Relaxed structures: YTaO4

The crystal structure of YTaO4 was changed from P2/c to P21 or C2/c. The composition was held, and the atoms and the lattice relaxed within each structure's symmetry.

YTaO4 (P21), relaxed in r2SCAN (VASP):
{"group": "P2_1", "cell": {"a": 5.157, "b": 5.193, "c": 5.373, "beta": 97.41}, "sites": [["O", "2a", 0.0424, 0.3152, 0.0617], ["O", "2a", 0.1307, 0.1123, 0.6036], ["O", "2a", 0.4405, 0.7795, 0.207], ["O", "2a", 0.4719, 0.7562, 0.7678], ["Ta", "2a", 0.2806, 0.0524, 0.9578], ["Y", "2a", 0.2718, 0.4844, 0.4649]]}
